Relaxed structures: Ca4Al6O13

Biaxial strain was applied to Ca4Al6O13 in the (001) plane. Positive strain is tensile. The atoms and the rest of the lattice relaxed, so that the only stress is the imposed one.

Ca4Al6O13 (I-43m), -1% biaxial strain in the (001) plane, relaxed in PBE (VASP):
{"group": "I-42m", "cell": {"a": 8.785, "c": 8.972}, "sites": [["Al", "4d", 0, 0.5, 0.25], ["Al", "8g", 0, 0.2511, 0.5], ["Ca", "8i", 0.1521, 0.1521, 0.156], ["O", "2a", 0, 0, 0], ["O", "8i", 0.14, 0.14, 0.4094], ["O", "16j", 0.0911, 0.361, 0.6391]]}

Ca4Al6O13 (I-43m), -2% biaxial strain in the (001) plane, relaxed in PBE (VASP):
{"group": "I-42m", "cell": {"a": 8.696, "c": 9.068}, "sites": [["Al", "4d", 0, 0.5, 0.25], ["Al", "8g", 0, 0.2522, 0.5], ["Ca", "8i", 0.1504, 0.1504, 0.158], ["O", "2a", 0, 0, 0], ["O", "8i", 0.1405, 0.1405, 0.4091], ["O", "16j", 0.0919, 0.3614, 0.6387]]}

Ca4Al6O13 (I-43m), -3% biaxial strain in the (001) plane, relaxed in PBE (VASP):
{"group": "I-42m", "cell": {"a": 8.607, "c": 9.162}, "sites": [["Al", "4d", 0, 0.5, 0.25], ["Al", "8g", 0, 0.2534, 0.5], ["Ca", "8i", 0.1486, 0.1486, 0.16], ["O", "2a", 0, 0, 0], ["O", "8i", 0.1412, 0.1412, 0.4089], ["O", "16j", 0.0928, 0.3619, 0.6384]]}

Ca4Al6O13 (I-43m), -3% biaxial strain in the (001) plane, other dimensions held, relaxed in PBE (VASP):
{"group": "I-42m", "cell": {"a": 8.607, "c": 8.874}, "sites": [["Al", "4d", 0, 0.5, 0.25], ["Al", "8g", 0, 0.2517, 0.5], ["Ca", "8i", 0.1489, 0.1489, 0.1553], ["O", "2a", 0, 0, 0], ["O", "8i", 0.1397, 0.1397, 0.4064], ["O", "16j", 0.0946, 0.3618, 0.6383]]}
